Monoclinic Pb3SSe2 from first principles

The starting structure is that of PbSe (Fm-3m), with 1/3 of the Se replaced by S in one ordered arrangement.

r2SCAN: meta-GGA DFT (our DFT code), gave the structure
HSE06: hybrid DFT (our DFT code), at the r2SCAN geometry
PBEsol: plane-wave DFT (our DFT code), relaxed for itself
HISS+SOC: hybrid DFT (our DFT code), at the r2SCAN geometry

Computing times, on virtual CPUs of a shared AMD EPYC server
Method | k-points | One run
r2SCAN (our DFT code) | 7×5×7 | 2.9 min on 2 CPUs
r2SCAN (VASP) | 7×5×7 | not given
PBEsol (our DFT code) | 7×5×7 | 94 s on 2 CPUs
MS1 (VASP) | 7×5×7 | not given
mBJ (VASP) | 7×5×7 | not given
HSE06 (our DFT code) | 4×3×4 | 86 s on 4 CPUs
HISS+SOC (our DFT code) | 4×3×4 | 3.1 min on 16 CPUs
One run is the wall time to compute the 12-atom cell from scratch, at fixed geometry with those k-points, plus any analysis of its bands, orbitals and charges, which differs between methods.

The formation energy's elemental references include the S8 molecule. HISS is a doubly range-separated hybrid on PBE, with exact exchange only at middle range.

The crystal is monoclinic (C2/m). Its primitive cell in extended XYZ format, in Å:
12
Lattice="0 4.3208 0 -2.4926 0 7.0548 8.7317 -2.1604 7.0574" pbc="T T T"
S -0.462 2.16 6.456
S 6.701 0 7.656
Se 0.844 0 2.938
Se 3.681 2.16 5.283
Se 5.395 2.16 11.174
Se 2.558 0 8.829
Pb 0 0 0
Pb -1.246 2.16 3.527
Pb 0.44 2.16 9.348
Pb 4.68 2.16 8.2
Pb 1.559 0 5.912
Pb 5.799 0 4.764

At 0 K, the machine-learned potential PET-OMat-S finds no imaginary vibration in a supercell of 24 atoms.

Band gap (eV): r2SCAN gives 0.68, HSE06 gives 0.82, PBEsol gives 0.18, HISS+SOC gives 0.37
Formation energy (eV/atom): r2SCAN gives −0.680, PBEsol gives −0.543
Volume per atom (Å³): r2SCAN gives 28.51, PBEsol gives 27.48

In r2SCAN the gap is nearly direct; the valence edge is mainly Se p and Pb s; the conduction edge is mainly Pb p.